Crystal record: ScWB2 (Amm2)

This crystal was derived from TiWB2 (Amm2) by replacing Ti by Sc.

How was it computed?
The geometry is from r2SCAN (VASP, 520 eV cutoff) under symmetry constraints. Single-point runs followed with RPA@r2SCAN (VASP). Values from PBEsol (VASP) and the machine-learned potential PET-OMat-S follow a separate relaxation.

Computing times, on virtual CPUs of a shared Intel Xeon server
Method | k-points | One run
r2SCAN (VASP) | 12×12×12 | not given
r2SCAN (GPAW) | 12×12×12 | 2.2 min on 8 CPUs
PBEsol (VASP) | 12×12×12 | not given
v2-sregTM (VASP) | 12×12×12 | not given
RPA@r2SCAN (VASP) | n/a | not given
PET-OMat-S | n/a | under 1 s on 1 CPU
One run is the wall time to compute the 4-atom cell from scratch, at fixed geometry with those k-points, plus any analysis of its bands, orbitals and charges, which differs between methods. The RPA's time for a cell covers about twenty starts of its program, on the primitive cell and several k-meshes, which count as one run.

In a related crystal, the mean Fermi velocity still moved on a denser k-mesh. The RPA's numerical error is about 5 meV per atom in a crystal with a clear gap and 15 in one without, or at times three times that, so it doesn't resolve smaller differences. The Fermi velocity is from interpolated bands, which at times puts it 10 to 20% too low. The density of states is a broadened average over interpolated bands, and can be 20% or more from the value at the Fermi level itself.

Where are the atoms?
The crystal is orthorhombic (Amm2). Its primitive cell in JSON:
{"lattice_angstrom": [[3.095, 0.0, 0.0], [0.0, 1.632, 4.5132], [0.0, -1.632, 4.5132]], "species": ["B", "B", "Sc", "W"], "fractional": [[0.0, 0.2926, 0.2926], [0.5, 0.398, 0.398], [0.0, 0.0059, 0.0059], [0.5, 0.7167, 0.7167]]}

What does the calculation predict?
Property | r2SCAN | PBEsol | RPA@r2SCAN | PET-OMat-S
Formation energy (eV/atom) | −0.569 | −0.593 | −0.553 | −0.548
Volume per atom (Å³) | 11.40 | 11.15 | n/a | 11.46
Bulk modulus (GPa) | n/a | n/a | n/a | 200
Density of states at E_F (states/eV per atom) | 0.32 | 0.34 | n/a | n/a
Mean Fermi velocity (10⁵ m/s) | 5.1 | 4.8 | n/a | n/a

It has no band gap in r2SCAN, and the states at the Fermi level are mainly W d and Sc d.

What is known of its stability?
At 0 K, PET-OMat-S finds no imaginary vibration in a supercell of 64 atoms.